Crystal record: Y2ZrCu3 (P-3m1)

Y2ZrCu3 was derived from Y2ZrRh3 (P-3m1) by replacing Rh by Cu.

How was it computed?
The geometry is from r2SCAN (500 eV cutoff) under symmetry constraints. Values from the hybrid HSE06 follow a separate relaxation.

Computing times, on virtual CPUs of a shared AMD EPYC server
Method | k-points | One run
r2SCAN | 9×9×6 | 60 s on 1 CPU
HSE06 | 7×7×5 | 51 s on 4 CPUs
One run is the wall time to compute the 6-atom cell from scratch, at fixed geometry with those k-points, plus any analysis of its bands, orbitals and charges, which differs between methods.

A machine-learned potential finds that this structure, once disturbed, distorts and gains at least 26 meV per atom. The plasma energy is the unscreened one, from the bands' slopes on the Fermi surface, which was sampled on a fine grid of its own, and not on the k-mesh. It is not the plasmon's energy, which is shifted by transitions between bands. Among metals that have been measured, Drude fits to optical data mostly come within 10% of such values for simple and noble metals. They are up to about 40% lower for transition metals and their compounds, and lower still for strongly correlated ones. The mean over directions is a root mean square. The product ρλ of resistivity and mean free path follows from the Fermi surface alone, which was sampled on a fine grid of its own, and not on the k-mesh. It assumes one mean free path λ for all electrons, and gives neither ρ nor λ by itself. The smaller it is, the less resistivity a thin film's or wire's surfaces add. As a guide to real films it is rough: among metals that have been measured, fits to resistivity against thickness match it for some, and are larger for most, at times tenfold. The mean over directions is a harmonic one. HSE06 tends to make a metal's bands too wide and its moments too large, so a GGA is often nearer to measurement.

Where are the atoms?
The crystal is trigonal (P-3m1). Its primitive cell in POSCAR format:
Y2ZrCu3
1.0
4.7802 0 0
-2.3901 4.1398 0
0 0 5.9152
Y Zr Cu
2 1 3
Direct
0.3333 0.6667 0.3343
0.6667 0.3333 0.6657
0 0 0
0 0 0.5
0.3333 0.6667 0.8603
0.6667 0.3333 0.1397

What is known of its stability?
At 0 K, PBEsol in a DFT program finds no imaginary vibration at the zone centre, though the machine-learned potential PET-OMat-S finds it unstable, with imaginary vibration in a supercell of 48 atoms (down to 33i cm⁻¹).

What does the calculation predict?
Method | Formation energy (eV/atom) | Volume per atom (Å³) | Drude plasma energy (mean over directions), in eV | Resistivity times mean free path, ρλ (mean over directions), in 10⁻¹⁶ Ω m²
r2SCAN | −0.144 | 19.51 | 3.59 | 15.2
HSE06 | −0.130 | 19.91 | n/a | n/a

It has no band gap in r2SCAN, and the states at the Fermi level are mainly Y d and Zr d. It has none in HSE06 either. PBEsol in a DFT program disagrees on the resistivity times mean free path, ρλ (mean over directions), giving 10.7 × 10⁻¹⁶ Ω m².